Relaxed structures: UO2F2

In a sheet of UO2F2, a fraction x of the U atoms was replaced by W. Every composition used one cell of 10 atoms with 2 of these sites, and the atoms and the in-plane lattice relaxed.

A sheet of UO2F2, relaxed in SOGGA (VASP):
10
Lattice="6.2611 -3.6149 0 2.0864 3.6137 0 0 0 16.5569" pbc="T T F"
O 0 0 6.51
O 4.174 -0.001 6.51
F 4.174 -2.41 8.278
F 2.087 -1.205 8.278
F 6.261 -1.206 8.278
U 0 0 8.278
U 4.174 -0.001 8.278
F 2.087 1.204 8.278
O 0 0 10.047
O 4.174 -0.001 10.047

A sheet of UO2F2, relaxed in rVV10+SOC (our DFT code):
10
Lattice="6.3742 -3.6801 0 2.1244 3.6795 0 0 0 16.5569" pbc="T T F"
O 0 0 6.497
O 4.249 0 6.497
F 4.249 -2.453 8.278
F 2.125 -1.227 8.278
F 6.374 -1.227 8.278
U 0 0 8.278
U 4.249 0 8.278
F 2.124 1.226 8.278
O 0 0 10.059
O 4.249 0 10.059

A sheet of UO2F2, relaxed in HSE06 (our DFT code):
10
Lattice="6.3333 -3.6565 0 2.1118 3.6578 0 0 0 16.5569" pbc="T T F"
O 0 0 6.55
O 4.223 0.001 6.55
F 4.222 -2.438 8.278
F 2.111 -1.219 8.278
F 6.334 -1.218 8.278
U 0 0 8.278
U 4.223 0.001 8.278
F 2.112 1.219 8.278
O 0 0 10.007
O 4.223 0.001 10.007

A sheet of UO2F2, relaxed in HISS (our DFT code):
10
Lattice="6.3268 -3.6528 0 2.1088 3.6526 0 0 0 16.5569" pbc="T T F"
O 0 0 6.565
O 4.218 0 6.565
F 4.218 -2.435 8.278
F 2.109 -1.218 8.278
F 6.327 -1.218 8.278
U 0 0 8.278
U 4.218 0 8.278
F 2.109 1.217 8.278
O 0 0 9.992
O 4.218 0 9.992

A sheet of UWO4F4, unstable to distortion according to a learned potential, relaxed in PBEsol (our DFT code):
10
Lattice="6.0306 -3.4818 0 1.9758 3.4223 0 0 0 16.4464" pbc="T T F"
O 0 0 6.452
O 4.003 -0.03 6.478
F 4.179 -2.413 8.223
F 6.104 -1.242 8.223
F 1.851 -1.069 8.223
W 0 0 8.223
U 4.003 -0.03 8.223
F 1.903 1.183 8.223
O 0 0 9.994
O 4.003 -0.03 9.969

A sheet of UWO4F4, unstable to distortion according to a learned potential, relaxed in SOGGA (VASP):
10
Lattice="6.0171 -3.474 0 1.9706 3.4131 0 0 0 16.4464" pbc="T T F"
O 0 0 6.447
O 3.994 -0.03 6.463
F 4.163 -2.404 8.223
F 6.087 -1.239 8.223
F 1.854 -1.07 8.223
W 0 0 8.223
U 3.994 -0.03 8.223
F 1.9 1.178 8.223
O 0 0 10
O 3.994 -0.03 9.983

A sheet of UWO4F4, unstable to distortion according to a learned potential, relaxed in rVV10+SOC (our DFT code):
10
Lattice="6.114 -3.5299 0 2.0102 3.4818 0 0 0 16.4464" pbc="T T F"
O 0 0 6.437
O 4.062 -0.024 6.45
F 4.23 -2.442 8.223
F 6.189 -1.252 8.223
F 1.884 -1.088 8.223
W 0 0 8.223
U 4.062 -0.024 8.223
F 1.935 1.204 8.223
O 0 0 10.009
O 4.062 -0.024 9.997

A sheet of UWO4F4, unstable to distortion according to a learned potential, relaxed in r2SCAN (our DFT code):
10
Lattice="6.0461 -3.4907 0 1.9857 3.4394 0 0 0 16.4464" pbc="T T F"
O 0 0 6.458
O 4.016 -0.026 6.485
F 4.192 -2.42 8.223
F 6.122 -1.242 8.223
F 1.854 -1.071 8.223
W 0 0 8.223
U 4.016 -0.026 8.223
F 1.91 1.19 8.223
O 0 0 9.988
O 4.016 -0.026 9.961

A sheet of UWO4F4, unstable to distortion according to a learned potential, relaxed in HSE06 (our DFT code):
10
Lattice="6.0426 -3.4887 0 1.9901 3.447 0 0 0 16.4464" pbc="T T F"
O 0 0 6.47
O 4.016 -0.021 6.505
F 4.192 -2.42 8.223
F 6.122 -1.237 8.223
F 1.851 -1.068 8.223
W 0 0 8.223
U 4.016 -0.021 8.223
F 1.911 1.195 8.223
O 4.016 -0.021 9.942
O 0 0 9.977

A sheet of UWO4F4, unstable to distortion according to a learned potential, relaxed in HISS (our DFT code):
10
Lattice="6.0301 -3.4815 0 1.9839 3.4362 0 0 0 16.4464" pbc="T T F"
O 0 0 6.483
O 4.007 -0.023 6.519
F 4.187 -2.417 8.223
F 6.111 -1.237 8.223
F 1.843 -1.064 8.223
W 0 0 8.223
U 4.007 -0.023 8.223
F 1.903 1.192 8.223
O 4.007 -0.023 9.928
O 0 0 9.964

A sheet of WO2F2, relaxed in PBEsol (our DFT code):
10
Lattice="5.7347 -3.3109 0 1.8623 3.2255 0 0 0 16.3831" pbc="T T F"
O 0 0 6.425
O 3.798 -0.043 6.425
F 3.818 -2.204 8.192
F 1.917 -1.107 8.192
F 5.715 -1.149 8.192
W 0 0 8.192
W 3.798 -0.043 8.192
F 1.882 1.064 8.192
O 0 0 9.958
O 3.798 -0.043 9.958

A sheet of WO2F2, relaxed in rVV10+SOC (our DFT code):
10
Lattice="5.822 -3.3613 0 1.898 3.2875 0 0 0 16.3831" pbc="T T F"
O 0 0 6.409
O 3.86 -0.037 6.409
F 3.877 -2.238 8.192
F 5.805 -1.16 8.192
F 1.945 -1.123 8.192
W 0 0 8.192
W 3.86 -0.037 8.192
F 1.915 1.086 8.192
O 0 0 9.974
O 3.86 -0.037 9.974

A sheet of WO2F2, relaxed in r2SCAN (our DFT code) (doubtful):
10
Lattice="5.6593 -3.2674 0 1.8861 3.2668 0 0 0 16.3831" pbc="T T F"
O 0 0 6.43
O 3.773 0 6.43
F 3.773 -2.178 8.192
F 1.886 -1.089 8.192
F 5.659 -1.089 8.192
W 0 0 8.192
W 3.773 0 8.192
F 1.886 1.089 8.192
O 0 0 9.954
O 3.773 0 9.954

A sheet of WO2F2, relaxed in HSE06 (our DFT code) (doubtful):
10
Lattice="5.6366 -3.2543 0 1.895 3.2822 0 0 0 16.3831" pbc="T T F"
O 0 0 6.442
O 3.766 0.014 6.442
F 3.759 -2.17 8.192
F 1.877 -1.084 8.192
F 5.643 -1.07 8.192
W 0 0 8.192
W 3.766 0.014 8.192
F 1.888 1.098 8.192
O 0 0 9.941
O 3.766 0.014 9.941
